Computed properties of PtAu4Mg4 (I4/mmm)

PtAu4Mg4 was built from PtAu4Ag4 (I4/mmm) by replacing Ag by Mg.

VASP relaxed the cell in r2SCAN, with PBE PAW potentials (Mg, Pt, Au), a 520 eV cutoff, Gaussian smearing of 0.1 eV. A copy was also relaxed with the machine-learned potential PET-MAD-S 1.6.

Computing times, on virtual CPUs of a shared Intel Xeon server
Method | k-points | One run
r2SCAN (VASP) | 8×8×8 | not given
r2SCAN (GPAW) | 8×8×8 | 3.3 min on 8 CPUs
PET-MAD-S 1.6 | n/a | under 1 s on 1 CPU
One run is the wall time to compute the 9-atom cell from scratch, at fixed geometry with those k-points, plus any analysis of its bands, orbitals and charges, which differs between methods.

The density of states is a broadened average over interpolated bands, and can be 20% or more from the value at the Fermi level itself.

The crystal is tetragonal (I4/mmm). Its primitive cell in JSON:
{"lattice_angstrom": [[-4.4996, 4.4996, 1.8963], [4.4996, -4.4996, 1.8963], [4.4996, 4.4996, -1.8963]], "species": ["Mg", "Mg", "Mg", "Mg", "Pt", "Au", "Au", "Au", "Au"], "fractional": [[0.3391, 0.3391, 0.6783], [0.6609, 0.6609, 0.3217], [0.3391, 0.6609, 0.0], [0.6609, 0.3391, 0.0], [0.0, 0.0, 0.0], [0.0, 0.3246, 0.3246], [0.0, 0.6754, 0.6754], [0.3246, 0.0, 0.3246], [0.6754, 0.0, 0.6754]]}

Property | r2SCAN | PET-MAD-S 1.6
Formation energy (eV/atom) | −0.551 | −0.553
Volume per atom (Å³) | 17.06 | 17.14
Density of states at E_F (states/eV per atom) | 0.32 | n/a

It has no band gap in r2SCAN.

At 0 K, PET-MAD-S 1.6 finds it unstable against strain.